Relaxed structures: In3AlN4

In In3AlN4, every N atom was replaced by P, As or Sb. Each began in the structure of In3AlN4, and the atoms and the lattice relaxed within its symmetry.

In3AlN4 (P3m1), relaxed in PBE (VASP):
{"group": "P3m1", "cell": {"a": 3.462, "c": 11.314}, "sites": [["Al", "1a", 0, 0, 0.746], ["In", "1a", 0, 0, 0.2492], ["In", "1c", "2/3", "1/3", 0.511], ["In", "1c", "2/3", "1/3", 0.9869], ["N", "1a", 0, 0, 0.0568], ["N", "1a", 0, 0, 0.5799], ["N", "1c", "2/3", "1/3", 0.3186], ["N", "1c", "2/3", "1/3", 0.7914]]}

In3AlN4 (P3m1), relaxed in r2SCAN+rVV10 (VASP):
{"group": "P3m1", "cell": {"a": 3.423, "c": 11.198}, "sites": [["Al", "1a", 0, 0, 0.746], ["In", "1a", 0, 0, 0.2492], ["In", "1c", "2/3", "1/3", 0.5107], ["In", "1c", "2/3", "1/3", 0.987], ["N", "1a", 0, 0, 0.057], ["N", "1a", 0, 0, 0.5799], ["N", "1c", "2/3", "1/3", 0.3186], ["N", "1c", "2/3", "1/3", 0.7916]]}

In3AlP4 (P3m1), relaxed in PBE (VASP):
{"group": "P3m1", "cell": {"a": 4.122, "c": 13.56}, "sites": [["Al", "1a", 0, 0, 0.7487], ["In", "1a", 0, 0, 0.2483], ["In", "1c", "2/3", "1/3", 0.5053], ["In", "1c", "2/3", "1/3", 0.991], ["P", "1a", 0, 0, 0.0584], ["P", "1a", 0, 0, 0.5728], ["P", "1c", "2/3", "1/3", 0.3155], ["P", "1c", "2/3", "1/3", 0.7999]]}

In3AlP4 (P3m1), relaxed in r2SCAN+rVV10 (VASP):
{"group": "P3m1", "cell": {"a": 4.074, "c": 13.427}, "sites": [["Al", "1a", 0, 0, 0.7488], ["In", "1a", 0, 0, 0.2482], ["In", "1c", "2/3", "1/3", 0.5048], ["In", "1c", "2/3", "1/3", 0.991], ["P", "1a", 0, 0, 0.0588], ["P", "1a", 0, 0, 0.5727], ["P", "1c", "2/3", "1/3", 0.3155], ["P", "1c", "2/3", "1/3", 0.8003]]}

In3AlAs4 (P3m1), relaxed in PBE (VASP):
{"group": "P3m1", "cell": {"a": 4.283, "c": 14.111}, "sites": [["Al", "1a", 0, 0, 0.7489], ["As", "1a", 0, 0, 0.0586], ["As", "1a", 0, 0, 0.5724], ["As", "1c", "2/3", "1/3", 0.3154], ["As", "1c", "2/3", "1/3", 0.8005], ["In", "1a", 0, 0, 0.2483], ["In", "1c", "2/3", "1/3", 0.5049], ["In", "1c", "2/3", "1/3", 0.9911]]}

In3AlSb4 (P3m1), relaxed in PBE (VASP):
{"group": "P3m1", "cell": {"a": 4.606, "c": 15.181}, "sites": [["Al", "1a", 0, 0, 0.7491], ["In", "1a", 0, 0, 0.2482], ["In", "1c", "2/3", "1/3", 0.5036], ["In", "1c", "2/3", "1/3", 0.9924], ["Sb", "1a", 0, 0, 0.0591], ["Sb", "1a", 0, 0, 0.5705], ["Sb", "1c", "2/3", "1/3", 0.3146], ["Sb", "1c", "2/3", "1/3", 0.8026]]}
